Relaxed structures: WMoO6

In WMoO6, one Mo atom in 4 was replaced by V, Nb or Ta. All runs used one cell of 32 atoms, in which the atoms and the lattice relaxed.

V substituting for Mo in WMoO6 (P4mm), 1 in 4, spin-polarized, relaxed in PBE:
{"group": "I4mm", "cell": {"a": 10.578, "c": 8.27}, "sites": [["Mo", "2a", 0, 0, 0.7145], ["Mo", "4b", 0, 0.5, 0.205], ["O", "2a", 0, 0, 0.0099], ["O", "2a", 0, 0, 0.5098], ["O", "4b", 0, 0.5, 0.4988], ["O", "8c", 0.1234, 0.1234, 0.249], ["O", "8c", 0.1258, 0.1258, 0.7552], ["O", "8c", 0.247, 0.247, 0.4999], ["O", "16e", 0.1243, 0.3754, 0.2476], ["V", "2a", 0, 0, 0.2036], ["W", "8c", 0.2463, 0.2463, 0.2893]]}

Nb substituting for Mo in WMoO6 (P4mm), 1 in 4, spin-polarized, relaxed in PBE:
{"group": "I4mm", "cell": {"a": 10.687, "c": 8.203}, "sites": [["Mo", "2a", 0, 0, 0.712], ["Mo", "4b", 0, 0.5, 0.2124], ["Nb", "2a", 0, 0, 0.2031], ["O", "2a", 0, 0, 0.503], ["O", "2a", 0, 0, 0.9887], ["O", "4b", 0, 0.5, 0.0041], ["O", "8c", 0.1252, 0.1252, 0.7458], ["O", "8c", 0.1286, 0.1286, 0.2502], ["O", "8c", 0.2488, 0.2488, 0.0013], ["O", "16e", 0.1233, 0.375, 0.752], ["W", "8c", 0.2499, 0.2499, 0.2887]]}

Ta substituting for Mo in WMoO6 (P4mm), 1 in 4, spin-polarized, relaxed in PBE:
{"group": "I4mm", "cell": {"a": 10.697, "c": 8.154}, "sites": [["Mo", "2a", 0, 0, 0.7144], ["Mo", "4b", 0, 0.5, 0.2129], ["O", "2a", 0, 0, 0.5029], ["O", "2a", 0, 0, 0.9866], ["O", "4b", 0, 0.5, 0.0031], ["O", "8c", 0.1254, 0.1254, 0.745], ["O", "8c", 0.1284, 0.1284, 0.2515], ["O", "8c", 0.2482, 0.2482, 0.0018], ["O", "16e", 0.1234, 0.375, 0.7518], ["Ta", "2a", 0, 0, 0.2056], ["W", "8c", 0.2499, 0.2499, 0.2878]]}
